Relaxed structures: Ti5V3Al2N6

The amount of Bi in Ti5V3Al2N6 was varied, by putting it in place of one Ti atom (site 2 of 5) in cells of 64 and 16 atoms. In each cell the atoms and the lattice relaxed.

Ti5V3Al2N6 (P3m1), relaxed in r2SCAN+D3(BJ)-ATM:
{"group": "P3m1", "cell": {"a": 2.949, "c": 22.85}, "sites": [["Al", "1a", 0, 0, 0.7437], ["Al", "1c", "2/3", "1/3", 0.2573], ["N", "1a", 0, 0, 0.1087], ["N", "1a", 0, 0, 0.394], ["N", "1b", "1/3", "2/3", 0.0006], ["N", "1b", "1/3", "2/3", 0.4973], ["N", "1c", "2/3", "1/3", 0.6043], ["N", "1c", "2/3", "1/3", 0.8927], ["Ti", "1a", 0, 0, 0.5525], ["Ti", "1a", 0, 0, 0.9456], ["Ti", "1b", "1/3", "2/3", 0.1593], ["Ti", "1b", "1/3", "2/3", 0.8421], ["Ti", "1c", "2/3", "1/3", 0.0558], ["V", "1b", "1/3", "2/3", 0.3525], ["V", "1b", "1/3", "2/3", 0.6504], ["V", "1c", "2/3", "1/3", 0.4431]]}

Ti5V3Al2N6 (P3m1), relaxed in HSE12+SOC:
{"group": "P3m1", "cell": {"a": 2.939, "c": 22.692}, "sites": [["Al", "1a", 0, 0, 0.743], ["Al", "1c", "2/3", "1/3", 0.258], ["N", "1a", 0, 0, 0.1089], ["N", "1a", 0, 0, 0.3937], ["N", "1b", "1/3", "2/3", 0.0008], ["N", "1b", "1/3", "2/3", 0.4977], ["N", "1c", "2/3", "1/3", 0.6033], ["N", "1c", "2/3", "1/3", 0.893], ["Ti", "1a", 0, 0, 0.5525], ["Ti", "1a", 0, 0, 0.9455], ["Ti", "1b", "1/3", "2/3", 0.1595], ["Ti", "1b", "1/3", "2/3", 0.8422], ["Ti", "1c", "2/3", "1/3", 0.0563], ["V", "1b", "1/3", "2/3", 0.3542], ["V", "1b", "1/3", "2/3", 0.6499], ["V", "1c", "2/3", "1/3", 0.4415]]}

Bi substituting for Ti (site 2 of 5) in Ti5V3Al2N6 (P3m1), 5% Bi, relaxed in r2SCAN (doubtful: the result may have an error that comes from the set-up or the analysis):
{"group": "P3m1", "cell": {"a": 5.916, "c": 23.448}, "sites": [["Al", "1b", "1/3", "2/3", 0.7429], ["Al", "1c", "2/3", "1/3", 0.2573], ["Al", "3d", 0.182, 0.364, 0.2698], ["Al", "3d", 0.3329, 0.1665, 0.7428], ["Bi", "1a", 0, 0, 0.1867], ["N", "1a", 0, 0, 0.5012], ["N", "1a", 0, 0, 0.9942], ["N", "1b", "1/3", "2/3", 0.1016], ["N", "1b", "1/3", "2/3", 0.3959], ["N", "1c", "2/3", "1/3", 0.6065], ["N", "1c", "2/3", "1/3", 0.8889], ["N", "3d", 0.0024, 0.5012, 0.9936], ["N", "3d", 0.1665, 0.333, 0.6063], ["N", "3d", 0.1669, 0.3338, 0.8884], ["N", "3d", 0.3287, 0.1644, 0.4021], ["N", "3d", 0.3465, 0.1732, 0.0967], ["N", "3d", 0.5002, 0.0004, 0.5022], ["Ti", "1a", 0, 0, 0.8393], ["Ti", "1b", "1/3", "2/3", 0.556], ["Ti", "1b", "1/3", "2/3", 0.9418], ["Ti", "1c", "2/3", "1/3", 0.0436], ["Ti", "3d", 0.1657, 0.3314, 0.0493], ["Ti", "3d", 0.3327, 0.1664, 0.94], ["Ti", "3d", 0.3329, 0.1664, 0.5554], ["Ti", "3d", 0.5001, 0.0002, 0.8391], ["Ti", "3d", 0.5039, 0.0078, 0.1492], ["V", "1a", 0, 0, 0.3619], ["V", "1a", 0, 0, 0.6512], ["V", "1c", "2/3", "1/3", 0.4469], ["V", "3d", 0.0007, 0.5004, 0.6516], ["V", "3d", 0.1769, 0.3537, 0.4498], ["V", "3d", 0.5035, 0.0069, 0.3586]]}

Bi substituting for Ti (site 2 of 5) in Ti5V3Al2N6 (P3m1), 5% Bi, relaxed in PBEsol:
{"group": "P3m1", "cell": {"a": 5.889, "c": 23.256}, "sites": [["Al", "1b", "1/3", "2/3", 0.7428], ["Al", "1c", "2/3", "1/3", 0.2568], ["Al", "3d", 0.1819, 0.3639, 0.2697], ["Al", "3d", 0.3329, 0.1664, 0.7428], ["Bi", "1a", 0, 0, 0.1854], ["N", "1a", 0, 0, 0.5004], ["N", "1a", 0, 0, 0.9945], ["N", "1b", "1/3", "2/3", 0.102], ["N", "1b", "1/3", "2/3", 0.3972], ["N", "1c", "2/3", "1/3", 0.6067], ["N", "1c", "2/3", "1/3", 0.8887], ["N", "3d", 0.0023, 0.5011, 0.9938], ["N", "3d", 0.1666, 0.3332, 0.6065], ["N", "3d", 0.1669, 0.3338, 0.8883], ["N", "3d", 0.3303, 0.1652, 0.4013], ["N", "3d", 0.3449, 0.1725, 0.0976], ["N", "3d", 0.5001, 0.0002, 0.5015], ["Ti", "1a", 0, 0, 0.8397], ["Ti", "1b", "1/3", "2/3", 0.5557], ["Ti", "1b", "1/3", "2/3", 0.9418], ["Ti", "1c", "2/3", "1/3", 0.0441], ["Ti", "3d", 0.166, 0.332, 0.0493], ["Ti", "3d", 0.333, 0.1665, 0.9403], ["Ti", "3d", 0.3333, "1/6", 0.5554], ["Ti", "3d", 0.5001, 0.0003, 0.8395], ["Ti", "3d", 0.5032, 0.0064, 0.1491], ["V", "1a", 0, 0, 0.3611], ["V", "1a", 0, 0, 0.6506], ["V", "1c", "2/3", "1/3", 0.448], ["V", "3d", 0.0006, 0.5003, 0.6509], ["V", "3d", 0.1726, 0.3453, 0.4492], ["V", "3d", 0.5023, 0.0046, 0.3595]]}

Bi substituting for Ti (site 2 of 5) in Ti5V3Al2N6 (P3m1), 5% Bi, relaxed in r2SCAN+D3(BJ)-ATM (doubtful: the result may have an error that comes from the set-up or the analysis):
{"group": "P3m1", "cell": {"a": 5.898, "c": 23.365}, "sites": [["Al", "1b", "1/3", "2/3", 0.7429], ["Al", "1c", "2/3", "1/3", 0.2572], ["Al", "3d", 0.1822, 0.3645, 0.2693], ["Al", "3d", 0.3329, 0.1665, 0.7428], ["Bi", "1a", 0, 0, 0.1864], ["N", "1a", 0, 0, 0.5009], ["N", "1a", 0, 0, 0.9944], ["N", "1b", "1/3", "2/3", 0.102], ["N", "1b", "1/3", "2/3", 0.3957], ["N", "1c", "2/3", "1/3", 0.6065], ["N", "1c", "2/3", "1/3", 0.8889], ["N", "3d", 0.0024, 0.5012, 0.9938], ["N", "3d", 0.1665, 0.3331, 0.6063], ["N", "3d", 0.1669, 0.3338, 0.8884], ["N", "3d", 0.3286, 0.1643, 0.4018], ["N", "3d", 0.3461, 0.173, 0.0971], ["N", "3d", 0.5003, 0.0005, 0.502], ["Ti", "1a", 0, 0, 0.8392], ["Ti", "1b", "1/3", "2/3", 0.5559], ["Ti", "1b", "1/3", "2/3", 0.9418], ["Ti", "1c", "2/3", "1/3", 0.044], ["Ti", "3d", 0.1658, 0.3316, 0.0496], ["Ti", "3d", 0.3328, 0.1664, 0.9402], ["Ti", "3d", 0.333, 0.1665, 0.5552], ["Ti", "3d", 0.5001, 0.0002, 0.839], ["Ti", "3d", 0.5036, 0.0073, 0.1499], ["V", "1a", 0, 0, 0.3609], ["V", "1a", 0, 0, 0.6513], ["V", "1c", "2/3", "1/3", 0.447], ["V", "3d", 0.0006, 0.5003, 0.6517], ["V", "3d", 0.1766, 0.3532, 0.4496], ["V", "3d", 0.5034, 0.0068, 0.3581]]}

Bi substituting for Ti (site 2 of 5) in Ti5V3Al2N6 (P3m1), 5% Bi, relaxed in HSE06 (doubtful: the result may have an error that comes from the set-up or the analysis):
{"group": "P3m1", "cell": {"a": 5.88, "c": 23.425}, "sites": [["Al", "1b", "1/3", "2/3", 0.7423], ["Al", "1c", "2/3", "1/3", 0.2571], ["Al", "3d", 0.1785, 0.3571, 0.2723], ["Al", "3d", 0.3326, 0.1663, 0.7422], ["Bi", "1a", 0, 0, 0.1876], ["N", "1a", 0, 0, 0.5029], ["N", "1a", 0, 0, 0.9931], ["N", "1b", "1/3", "2/3", 0.0999], ["N", "1b", "1/3", "2/3", 0.3948], ["N", "1c", "2/3", "1/3", 0.6065], ["N", "1c", "2/3", "1/3", 0.8883], ["N", "3d", 0.0025, 0.5012, 0.9925], ["N", "3d", 0.1669, 0.3338, 0.6065], ["N", "3d", 0.167, 0.3341, 0.8876], ["N", "3d", 0.3265, 0.1632, 0.4042], ["N", "3d", 0.3476, 0.1738, 0.0947], ["N", "3d", 0.5004, 0.0008, 0.5033], ["Ti", "1a", 0, 0, 0.8389], ["Ti", "1b", "1/3", "2/3", 0.5568], ["Ti", "1b", "1/3", "2/3", 0.9409], ["Ti", "1c", "2/3", "1/3", 0.0411], ["Ti", "3d", 0.1655, 0.331, 0.0485], ["Ti", "3d", 0.3317, 0.1659, 0.5565], ["Ti", "3d", 0.3322, 0.1661, 0.9387], ["Ti", "3d", 0.5, 0, 0.8386], ["Ti", "3d", 0.5045, 0.0089, 0.1467], ["V", "1a", 0, 0, 0.3665], ["V", "1a", 0, 0, 0.6509], ["V", "1c", "2/3", "1/3", 0.4462], ["V", "3d", 0.0022, 0.5011, 0.6517], ["V", "3d", 0.1813, 0.3626, 0.4511], ["V", "3d", 0.5051, 0.0102, 0.3602]]}

Bi substituting for Ti (site 2 of 5) in Ti5V3Al2N6 (P3m1), 20% Bi, relaxed in r2SCAN:
16
Lattice="3.0063 0.0002 0.0189 -1.503 2.6033 -0.0035 0.1541 0.0563 24.8279" pbc="T T T"
Ti 1.474 0.885 0.737
N 2.973 0.016 1.555
Bi 1.757 0.99 4.592
Al 1.742 0.982 7.391
V 0.226 1.845 9.462
N 0.219 0.107 10.405
V 1.716 0.973 11.518
N 0.205 1.838 12.74
Ti 0.197 0.099 13.993
N 1.693 0.965 15.174
V 0.184 1.83 16.204
Al 0.171 0.09 18.321
Ti 0.159 1.822 20.553
N 1.655 0.952 21.71
Ti 0.144 0.081 22.916
N 0.137 1.814 24.091

Bi substituting for Ti (site 2 of 5) in Ti5V3Al2N6 (P3m1), 20% Bi, relaxed in PBEsol:
16
Lattice="2.9876 0.0002 0.0132 -1.4936 2.5871 -0.0036 0.108 0.0281 24.5209" pbc="T T T"
Ti 1.5 0.9 0.76
N 0.003 0.037 1.595
Bi 1.681 0.953 4.417
Al 1.687 0.947 7.228
V 0.181 1.808 9.311
N 0.176 0.082 10.24
V 1.665 0.943 11.354
N 0.167 1.804 12.554
Ti 0.162 0.078 13.811
N 1.651 0.939 14.986
V 0.153 1.8 15.995
Al 0.146 0.074 18.112
Ti 0.138 1.797 20.337
N 1.627 0.933 21.47
Ti 0.128 0.07 22.673
N 0.123 1.793 23.854
